Relaxed structures: CuYO2

The amount of Cd in CuYO2 was varied, by putting it in place of one Cu atom in cells of 28 and 16 atoms. In each cell the atoms and the lattice relaxed.

Cd substituting for Cu in CuYO2 (R-3m), 14.3% Cd, spin-polarized, relaxed in PBEsol (Quantum ESPRESSO):
{"group": "R-3", "cell": {"a": 9.227, "c": 17.29}, "sites": [["Cd", "3a", 0, 0, 0], ["Cu", "18f", 0.0669, 0.5985, 0.3314], ["O", "6c", 0, 0, 0.127], ["O", "18f", 0.053, 0.796, 0.7693], ["O", "18f", 0.0614, 0.8185, 0.5603], ["Y", "3b", 0, 0, 0.5], ["Y", "18f", 0.048, 0.8089, 0.1789]]}

Cd substituting for Cu in CuYO2 (R-3m), 25% Cd, spin-polarized, relaxed in PBEsol (Quantum ESPRESSO):
16
Lattice="5.7486 -2.0275 3.5048 5.765 -2.0456 -3.5427 5.7483 4.0484 -0.0032" pbc="T T T"
Cd 5.793 -1.603 -2.77
O 9.672 -1.029 -1.775
O 7.567 0.995 -1.814
Cu 11.489 -1.008 -1.738
Cu 11.483 1.963 -0.155
O 15.347 -0.07 -0.113
O 1.94 -0.049 -0.077
O 7.567 -2.075 -0.041
Y 8.56 -0.03 -0.045
O 9.656 1.948 -0.009
Cu 11.484 -1.123 1.627
O 9.656 -0.988 1.686
O 7.534 0.989 1.72
Y 14.369 0.977 1.7
Y 8.646 3.002 1.72
Y 8.646 -0.018 3.463
